Relaxed structures: Na2SnWO6

Biaxial strain was applied to Na2SnWO6 in the (0001) plane. Positive strain is tensile. The atoms and the rest of the lattice relaxed, so that the only stress is the imposed one.

Na2SnWO6 (R-3), -1.5% biaxial strain in the (0001) plane, relaxed in PBEsol (VASP):
{"group": "R-3", "cell": {"a": 5.407, "c": 13.708}, "sites": [["Na", "6c", 0, 0, 0.2489], ["O", "18f", 0.0111, 0.4302, 0.247], ["Sn", "3a", 0, 0, 0], ["W", "3b", 0, 0, 0.5]]}

Na2SnWO6 (R-3), -0.75% biaxial strain in the (0001) plane, relaxed in PBEsol (VASP):
{"group": "R-3", "cell": {"a": 5.448, "c": 13.619}, "sites": [["Na", "6c", 0, 0, 0.2505], ["O", "18f", 0.012, 0.4323, 0.2474], ["Sn", "3a", 0, 0, 0], ["W", "3b", 0, 0, 0.5]]}

Na2SnWO6 (R-3), +0.75% biaxial strain in the (0001) plane, relaxed in PBEsol (VASP):
{"group": "R-3", "cell": {"a": 5.531, "c": 13.461}, "sites": [["Na", "6c", 0, 0, 0.2474], ["O", "18f", 0.0136, 0.5762, 0.7479], ["Sn", "3b", 0, 0, 0.5], ["W", "3a", 0, 0, 0]]}

Na2SnWO6 (R-3), +1.5% biaxial strain in the (0001) plane, relaxed in PBEsol (VASP):
{"group": "R-3", "cell": {"a": 5.572, "c": 13.391}, "sites": [["Na", "6c", 0, 0, 0.2467], ["O", "18f", 0.0143, 0.5739, 0.7482], ["Sn", "3b", 0, 0, 0.5], ["W", "3a", 0, 0, 0]]}

Na2SnWO6 (R-3), +1.5% biaxial strain in the (0001) plane, other dimensions held, relaxed in PBEsol (VASP):
{"group": "R-3", "cell": {"a": 5.572, "c": 13.538}, "sites": [["Na", "6c", 0, 0, 0.2474], ["O", "18f", 0.0139, 0.5712, 0.7478], ["Sn", "3b", 0, 0, 0.5], ["W", "3a", 0, 0, 0]]}
